Relaxed structures: Mn2Al

In Mn2Al, a fraction x of the Mn atoms was replaced by Fe. Every composition used one cell of 9 atoms with 6 of these sites, and the atoms and the lattice relaxed.

Mn2Al (Fmmm), relaxed in PBEsol (our DFT code):
{"group": "Fmmm", "cell": {"a": 3.899, "b": 3.9, "c": 8.847}, "sites": [["Al", "4a", 0, 0, 0], ["Mn", "8i", 0, 0, 0.3231]]}

Mn2Al (Fmmm), relaxed in rev-vdW-DF2 (VASP):
{"group": "Fmmm", "cell": {"a": 3.921, "b": 3.922, "c": 8.877}, "sites": [["Al", "4a", 0, 0, 0], ["Mn", "8i", 0, 0, 0.323]]}

Mn2Al (Fmmm), relaxed in HSE06 (our DFT code) (doubtful: a missing or small moment may come from starting with too little spin, or none):
{"group": "Fmmm", "cell": {"a": 3.936, "b": 3.943, "c": 8.636}, "sites": [["Al", "4a", 0, 0, 0], ["Mn", "8i", 0, 0, 0.3195]]}

Mn5FeAl3 (Fmm2), relaxed in r2SCAN (our DFT code) (doubtful: a missing or small moment may come from starting with too little spin, or none):
{"group": "Fmm2", "cell": {"a": 3.901, "b": 11.701, "c": 8.851}, "sites": [["Al", "4a", 0, 0, 0], ["Al", "8c", 0, 0.1665, 0.5009], ["Fe", "4a", 0, 0, 0.6701], ["Mn", "4a", 0, 0, 0.3239], ["Mn", "8c", 0, 0.166, 0.1786], ["Mn", "8c", 0, 0.1668, 0.8236]]}

Mn5FeAl3 (Fmm2), relaxed in HSE06 (our DFT code) (doubtful: a missing or small moment may come from starting with too little spin, or none):
{"group": "Fmm2", "cell": {"a": 3.932, "b": 11.795, "c": 8.633}, "sites": [["Al", "4a", 0, 0, 0.9987], ["Al", "8c", 0, 0.1662, 0.501], ["Fe", "4a", 0, 0, 0.6711], ["Mn", "4a", 0, 0, 0.3212], ["Mn", "8c", 0, 0.1652, 0.1832], ["Mn", "8c", 0, 0.1675, 0.8203]]}

MnFeAl (Fmm2), spin-polarized, relaxed in PBEsol (our DFT code):
{"group": "Fmm2", "cell": {"a": 3.751, "b": 3.752, "c": 9.501}, "sites": [["Al", "4a", 0, 0, 0.9977], ["Fe", "4a", 0, 0, 0.3248], ["Mn", "4a", 0, 0, 0.6775]]}

MnFeAl (Fmm2), spin-polarized, relaxed in rev-vdW-DF2 (VASP):
{"group": "Fmm2", "cell": {"a": 3.79, "b": 3.792, "c": 9.424}, "sites": [["Al", "4a", 0, 0, 0.0023], ["Fe", "4a", 0, 0, 0.6742], ["Mn", "4a", 0, 0, 0.3235]]}

MnFeAl (started in Fmm2), spin-polarized, relaxed in r2SCAN (our DFT code) (doubtful):
{"group": "I4mm", "cell": {"a": 2.668, "c": 10.682}, "sites": [["Al", "2a", 0, 0, 0.9989], ["Fe", "2a", 0, 0, 0.6681], ["Mn", "2a", 0, 0, 0.333]]}

Fe2Al (I4/mmm), spin-polarized, relaxed in PBEsol (our DFT code):
{"group": "I4/mmm", "cell": {"a": 2.872, "c": 8.442}, "sites": [["Al", "2a", 0, 0, 0], ["Fe", "4e", 0, 0, 0.3228]]}

Fe2Al (started in I4/mmm), spin-polarized, relaxed in HSE06 (our DFT code) (doubtful):
{"group": "Fmmm", "cell": {"a": 4.347, "b": 4.351, "c": 8.231}, "sites": [["Al", "4a", 0, 0, 0], ["Fe", "8i", 0, 0, 0.3237]]}
